Crystal record: Pb3Nb2O8 (C2)

This crystal was modelled from Pb3V2O8 (C2) by replacing V by Nb.

PBEsol: plane-wave DFT (VASP), gave the structure
HSE06: hybrid DFT (VASP), at the PBEsol geometry
PET-OMat-S: machine-learned potential, relaxed for itself
r2SCAN: meta-GGA DFT (VASP), at the PBEsol geometry

Computing times, on virtual CPUs of a shared server
Method | k-points | One run
PBEsol (VASP) | 5×5×4 | 4.1 min on 2 CPUs
r2SCAN (VASP) | 5×5×4 | 7 min on 2 CPUs
HSE06 (VASP) | 3×3×2 | 8.5 min on 4 CPUs
PET-OMat-S | n/a | under 1 s on 1 CPU
One run is the wall time to compute the 13-atom cell from scratch, at fixed geometry with those k-points, plus any analysis of its bands, orbitals and charges, which differs between methods.

The HSE06 k-mesh misses a band edge, which was reached by a step of 0.26 eV along the PBEsol bands. Spin-orbit coupling is left out of the properties listed below, though the crystal holds Pb.

The crystal is monoclinic, C2 (No. 5), with a = 9.870 Å, b = 6.318 Å, c = 7.596 Å, β = 120.4°. Its sites are O 4c (0.248, 0.424, 0.057), 4c (0.311, 0.060, 0.350), 4c (0.057, 0.708, 0.229), 4c (0.039, 0.270, 0.301); Nb 4c (0.408, 0.004, 0.201); Pb 4c (0.287, 0.445, 0.408), 2a (0, 0.000, 0). Nb has 4 O at 1.85 to 1.89 Å.

Band gap (eV): PBEsol gives 2.91, HSE06 gives 4.08, r2SCAN gives 3.38
Formation energy (eV/atom): PBEsol gives −2.019
Volume per atom (Å³): PBEsol gives 15.71, PET-OMat-S gives 17.55
Harmonic-mean hole mass (m_e): PBEsol gives 1.16

In PBEsol the gap is indirect; the valence edge is mainly O p and Pb s; the conduction edge is mainly Pb p and Nb d.

At 0 K, PET-OMat-S finds a vibration that is very soft or unstable.